Relaxed structures: YCuIn

In YCuIn, one Cu atom in 9 (next to 3 In and 6 Y) was replaced by Fe, Zn or Au. All runs used one cell of 27 atoms, in which the atoms and the lattice relaxed.

YCuIn (P31m), relaxed in r2SCAN (doubtful: the k-mesh, or the interpolation on it, may be too coarse):
{"group": "P31m", "cell": {"a": 7.502, "c": 3.862}, "sites": [["Cu", "1a", 0, 0, 0.0005], ["Cu", "2b", "1/3", "2/3", 0.4998], ["In", "3c", 0, 0.7444, 0.5001], ["Y", "3c", 0, 0.4095, 0.9998]]}

YCuIn (P31m), relaxed in PBEsol (doubtful: the k-mesh, or the interpolation on it, may be too coarse):
{"group": "P31m", "cell": {"a": 7.43, "c": 3.82}, "sites": [["Cu", "1a", 0, 0, 0.9996], ["Cu", "2b", "1/3", "2/3", 0.5001], ["In", "3c", 0, 0.7435, 0.4999], ["Y", "3c", 0, 0.4092, 0.0001]]}

YCuIn (P31m), relaxed in r2SCAN+rVV10 (doubtful: the k-mesh, or the interpolation on it, may be too coarse):
{"group": "P31m", "cell": {"a": 7.469, "c": 3.845}, "sites": [["Cu", "1a", 0, 0, 0.9996], ["Cu", "2b", "1/3", "2/3", 0.5002], ["In", "3c", 0, 0.7445, 0.4999], ["Y", "3c", 0, 0.4094, 0.0001]]}

YCuIn (P31m), relaxed in HSE06 (doubtful: the k-mesh, or the interpolation on it, may be too coarse):
{"group": "P31m", "cell": {"a": 7.548, "c": 3.869}, "sites": [["Cu", "1a", 0, 0, 0.9995], ["Cu", "2b", "1/3", "2/3", 0.5002], ["In", "3c", 0, 0.7443, 0.4999], ["Y", "3c", 0, 0.4096, 0.0002]]}

Fe substituting for Cu (next to 3 In and 6 Y) in YCuIn (P31m), 1 in 9, spin-polarized, relaxed in r2SCAN (doubtful: the k-mesh, or the interpolation on it, may be too coarse):
{"group": "R3", "cell": {"a": 13.003, "c": 11.604}, "sites": [["Cu", "3a", 0, 0, 0.4977], ["Cu", "3a", 0, 0, 0.8377], ["Cu", "9b", 0.0001, 0.6674, 0.6667], ["Cu", "9b", 0.001, 0.3338, 0.5006], ["Fe", "3a", 0, 0, 0.1634], ["In", "9b", 0.0847, 0.8364, 0.4994], ["In", "9b", 0.0848, 0.581, 0.8337], ["In", "9b", 0.0849, 0.837, 0.8339], ["Y", "9b", 0.1955, 0.0597, 0.6669], ["Y", "9b", 0.1963, 0.0605, 0.3326], ["Y", "9b", 0.1973, 0.0614, 0.9999]]}

Fe substituting for Cu (next to 3 In and 6 Y) in YCuIn (P31m), 1 in 9, spin-polarized, relaxed in PBEsol (doubtful: the k-mesh, or the interpolation on it, may be too coarse):
{"group": "R3", "cell": {"a": 12.839, "c": 11.454}, "sites": [["Cu", "3a", 0, 0, 0.1651], ["Cu", "3a", 0, 0, 0.8359], ["Cu", "9b", 0.0002, 0.6661, 0.3333], ["Cu", "9b", 0.001, 0.3334, 0.8334], ["Fe", "3a", 0, 0, 0.4995], ["In", "9b", 0.084, 0.5806, 0.5004], ["In", "9b", 0.0853, 0.5802, 0.1658], ["In", "9b", 0.0853, 0.5809, 0.8337], ["Y", "9b", 0.1903, 0.0596, 0.6623], ["Y", "9b", 0.1911, 0.0598, 0.3374], ["Y", "9b", 0.1962, 0.4696, 0.6668]]}

Fe substituting for Cu (next to 3 In and 6 Y) in YCuIn (P31m), 1 in 9, spin-polarized, relaxed in r2SCAN+rVV10 (doubtful: the k-mesh, or the interpolation on it, may be too coarse):
{"group": "R3", "cell": {"a": 12.947, "c": 11.547}, "sites": [["Cu", "3a", 0, 0, 0.171], ["Cu", "3a", 0, 0, 0.8312], ["Cu", "9b", 0.0007, 0.6668, 0.6667], ["Cu", "9b", 0.0009, 0.3337, 0.8339], ["Fe", "3a", 0, 0, 0.4963], ["In", "9b", 0.0846, 0.581, 0.1669], ["In", "9b", 0.0847, 0.8364, 0.8328], ["In", "9b", 0.0849, 0.837, 0.1673], ["Y", "9b", 0.1955, 0.0596, 0.0003], ["Y", "9b", 0.1961, 0.0603, 0.6658], ["Y", "9b", 0.1973, 0.0613, 0.3334]]}

Fe substituting for Cu (next to 3 In and 6 Y) in YCuIn (P31m), 1 in 9, spin-polarized, relaxed in HSE06 (doubtful: the k-mesh, or the interpolation on it, may be too coarse):
{"group": "R3", "cell": {"a": 13.094, "c": 11.626}, "sites": [["Cu", "3a", 0, 0, 0.1742], ["Cu", "3a", 0, 0, 0.8279], ["Cu", "9b", 0.0001, 0.6675, 0], ["Cu", "9b", 0.0009, 0.3337, 0.8336], ["Fe", "3a", 0, 0, 0.4978], ["In", "9b", 0.0839, 0.5805, 0.1672], ["In", "9b", 0.0846, 0.8367, 0.8324], ["In", "9b", 0.0849, 0.8372, 0.1674], ["Y", "9b", 0.195, 0.0594, 0.0003], ["Y", "9b", 0.1967, 0.4696, 0.333], ["Y", "9b", 0.1969, 0.4684, 0.9995]]}

Zn substituting for Cu (next to 3 In and 6 Y) in YCuIn (P31m), 1 in 9, relaxed in r2SCAN (doubtful: the k-mesh, or the interpolation on it, may be too coarse):
{"group": "R3", "cell": {"a": 12.799, "c": 12.029}, "sites": [["Cu", "3a", 0, 0, 0.1664], ["Cu", "3a", 0, 0, 0.8337], ["Cu", "9b", 0.0006, 0.667, 0.3333], ["Cu", "9b", 0.0012, 0.3343, 0.1667], ["In", "9b", 0.0828, 0.582, 0.8325], ["In", "9b", 0.0833, 0.5821, 0.167], ["In", "9b", 0.084, 0.8351, 0.8338], ["Y", "9b", 0.1947, 0.4685, 0.3366], ["Y", "9b", 0.1951, 0.4687, 0.9963], ["Y", "9b", 0.1961, 0.4702, 0.6671], ["Zn", "3a", 0, 0, 0.4999]]}

Zn substituting for Cu (next to 3 In and 6 Y) in YCuIn (P31m), 1 in 9, relaxed in PBEsol (doubtful: the k-mesh, or the interpolation on it, may be too coarse):
{"group": "R3", "cell": {"a": 12.716, "c": 11.82}, "sites": [["Cu", "3a", 0, 0, 0.1677], ["Cu", "3a", 0, 0, 0.8322], ["Cu", "9b", 0.0002, 0.6668, 0.3332], ["Cu", "9b", 0.0009, 0.3341, 0.1667], ["In", "9b", 0.0836, 0.5817, 0.167], ["In", "9b", 0.0837, 0.5817, 0.8328], ["In", "9b", 0.0844, 0.8361, 0.8334], ["Y", "9b", 0.1946, 0.468, 0.3363], ["Y", "9b", 0.195, 0.4681, 0.9967], ["Y", "9b", 0.1961, 0.0594, 0.0004], ["Zn", "3a", 0, 0, 0.5001]]}

Zn substituting for Cu (next to 3 In and 6 Y) in YCuIn (P31m), 1 in 9, relaxed in r2SCAN+rVV10 (doubtful: the k-mesh, or the interpolation on it, may be too coarse):
{"group": "R3", "cell": {"a": 12.75, "c": 11.958}, "sites": [["Cu", "3a", 0, 0, 0.5001], ["Cu", "3a", 0, 0, 0.8333], ["Cu", "9b", 0.0005, 0.667, 0.9999], ["Cu", "9b", 0.0012, 0.3343, 0.8334], ["In", "9b", 0.0829, 0.582, 0.4992], ["In", "9b", 0.0833, 0.5821, 0.8337], ["In", "9b", 0.084, 0.8351, 0.5004], ["Y", "9b", 0.1947, 0.4684, 0.0032], ["Y", "9b", 0.1951, 0.4686, 0.6631], ["Y", "9b", 0.1962, 0.4703, 0.3338], ["Zn", "3a", 0, 0, 0.1666]]}

Zn substituting for Cu (next to 3 In and 6 Y) in YCuIn (P31m), 1 in 9, relaxed in HSE06 (doubtful: the k-mesh, or the interpolation on it, may be too coarse):
{"group": "R3", "cell": {"a": 12.868, "c": 12.069}, "sites": [["Cu", "3a", 0, 0, 0.5005], ["Cu", "3a", 0, 0, 0.833], ["Cu", "9b", 0.0007, 0.6671, 0.9999], ["Cu", "9b", 0.0013, 0.3345, 0.8334], ["In", "9b", 0.0827, 0.5821, 0.499], ["In", "9b", 0.0834, 0.5821, 0.8337], ["In", "9b", 0.084, 0.835, 0.5006], ["Y", "9b", 0.1948, 0.4687, 0.0033], ["Y", "9b", 0.1951, 0.4689, 0.6629], ["Y", "9b", 0.1956, 0.47, 0.3338], ["Zn", "3a", 0, 0, 0.1665]]}

Au substituting for Cu (next to 3 In and 6 Y) in YCuIn (P31m), 1 in 9, relaxed in r2SCAN (doubtful: the k-mesh, or the interpolation on it, may be too coarse):
{"group": "R3", "cell": {"a": 13.063, "c": 11.576}, "sites": [["Au", "3a", 0, 0, 0.1661], ["Cu", "3a", 0, 0, 0.5003], ["Cu", "3a", 0, 0, 0.8337], ["Cu", "9b", 0.0001, 0.3342, 0.1667], ["Cu", "9b", 0.0006, 0.6679, 0.6666], ["In", "9b", 0.0788, 0.5783, 0.8334], ["In", "9b", 0.0846, 0.8373, 0.834], ["In", "9b", 0.0852, 0.8377, 0.4991], ["Y", "9b", 0.1956, 0.4673, 0.6666], ["Y", "9b", 0.1959, 0.4683, 0.9996], ["Y", "9b", 0.196, 0.0599, 0.6673]]}

Au substituting for Cu (next to 3 In and 6 Y) in YCuIn (P31m), 1 in 9, relaxed in PBEsol (doubtful: the k-mesh, or the interpolation on it, may be too coarse):
{"group": "R3", "cell": {"a": 12.944, "c": 11.44}, "sites": [["Au", "3a", 0, 0, 0.4994], ["Cu", "3a", 0, 0, 0.1677], ["Cu", "3a", 0, 0, 0.833], ["Cu", "9b", 0.0006, 0.6681, 0.9999], ["Cu", "9b", 0.0008, 0.3334, 0.8333], ["In", "9b", 0.0792, 0.578, 0.1668], ["In", "9b", 0.0848, 0.8379, 0.1676], ["In", "9b", 0.0855, 0.8383, 0.8323], ["Y", "9b", 0.1956, 0.467, 0.9999], ["Y", "9b", 0.1959, 0.468, 0.3329], ["Y", "9b", 0.1959, 0.06, 0.0005]]}

Au substituting for Cu (next to 3 In and 6 Y) in YCuIn (P31m), 1 in 9, relaxed in r2SCAN+rVV10 (doubtful: the k-mesh, or the interpolation on it, may be too coarse):
{"group": "R3", "cell": {"a": 13.006, "c": 11.523}, "sites": [["Au", "3a", 0, 0, 0.4994], ["Cu", "3a", 0, 0, 0.1672], ["Cu", "3a", 0, 0, 0.8334], ["Cu", "9b", 0.0001, 0.3341, 0.5], ["Cu", "9b", 0.0006, 0.666, 0.6666], ["In", "9b", 0.0789, 0.5784, 0.1668], ["In", "9b", 0.0846, 0.8373, 0.1675], ["In", "9b", 0.0852, 0.8377, 0.8324], ["Y", "9b", 0.1956, 0.4673, 0.9999], ["Y", "9b", 0.1958, 0.4681, 0.3329], ["Y", "9b", 0.196, 0.0599, 0.0006]]}

Au substituting for Cu (next to 3 In and 6 Y) in YCuIn (P31m), 1 in 9, relaxed in HSE06 (doubtful: the k-mesh, or the interpolation on it, may be too coarse):
{"group": "R3", "cell": {"a": 13.132, "c": 11.602}, "sites": [["Au", "3a", 0, 0, 0.4998], ["Cu", "3a", 0, 0, 0.1668], ["Cu", "3a", 0, 0, 0.8335], ["Cu", "9b", 0.0001, 0.3341, 0.5], ["Cu", "9b", 0.0003, 0.666, 0.6665], ["In", "9b", 0.0797, 0.5785, 0.1669], ["In", "9b", 0.0848, 0.8374, 0.167], ["In", "9b", 0.0855, 0.8378, 0.8326], ["Y", "9b", 0.1961, 0.4682, 0.0002], ["Y", "9b", 0.1963, 0.4685, 0.3328], ["Y", "9b", 0.1964, 0.0598, 0.0005]]}
